Orthorhombic BiSb3S3Te3 from first principles

The starting structure is that of Sb2Te3 (Immm), with 1/4 of the Sb replaced by Bi and 1/2 of the Te replaced by S in one ordered arrangement.

How was it computed?
Structure relaxed by r2SCAN in the program VASP. Also run on that structure: the hybrid HSE06 (VASP). Relaxed separately: PBEsol (VASP).

Computing times, on virtual CPUs of a shared Intel Xeon server
Method | k-points | One run
r2SCAN (VASP) | 9×9×9 | 4 min on 8 CPUs
PBEsol (VASP) | 9×9×9 | 3.1 min on 4 CPUs
revTPSS (VASP) | 9×9×9 | 8.1 min on 4 CPUs
TM (VASP) | 9×9×9 | 5.7 min on 6 CPUs
HSE06 (VASP) | 8×8×8 | 2.5 h on 16 CPUs
One run is the wall time to compute the 10-atom cell from scratch, at fixed geometry with those k-points, plus any analysis of its bands, orbitals and charges, which differs between methods. HSE06 (VASP) takes its exact exchange from every second k-point along each axis.

A machine-learned potential finds that this structure, once disturbed, distorts and gains at least 119 meV per atom. The formation energy's elemental references include the S8 molecule. HSE06 tends to make a metal's bands too wide and its moments too large, so a GGA is often nearer to measurement. The density of states is a broadened average over interpolated bands, and can be 20% or more from the value at the Fermi level itself.

What does the calculation predict?
Property | r2SCAN | HSE06 | PBEsol
Formation energy (eV/atom) | 0.046 | n/a | −0.005
Volume per atom (Å³) | 28.16 | n/a | 26.81
Density of states at E_F (states/eV per atom) | 0.53 | 0.42 | 0.54

It has no band gap in r2SCAN, and the states at the Fermi level are mainly Te p, Sb p and Bi p. It has none in HSE06 either.

What is known of its stability?
At 0 K, the machine-learned potential MACE-MPA-0 finds it unstable, with imaginary vibration at the zone centre (down to 91i cm⁻¹). In r2SCAN it is unstable against its elements.

Where are the atoms?
The crystal is orthorhombic (Imm2). Its primitive cell in POSCAR format:
BiSb3S3Te3
1.0
-3.8874 0 0
0 5.7727 0
1.9437 -2.8863 -12.5471
S Sb Te Bi
3 3 3 1
Direct
0.8657 0.8657 0.7313
0.1214 0.1214 0.2429
0.7014 0.7014 0.4027
0.1133 0.6133 0.2266
0.2935 0.7935 0.587
0.696 0.196 0.392
0.2936 0.2936 0.5872
0.5216 0.5216 0.0432
0.492 0.992 0.984
0.9015 0.4015 0.8031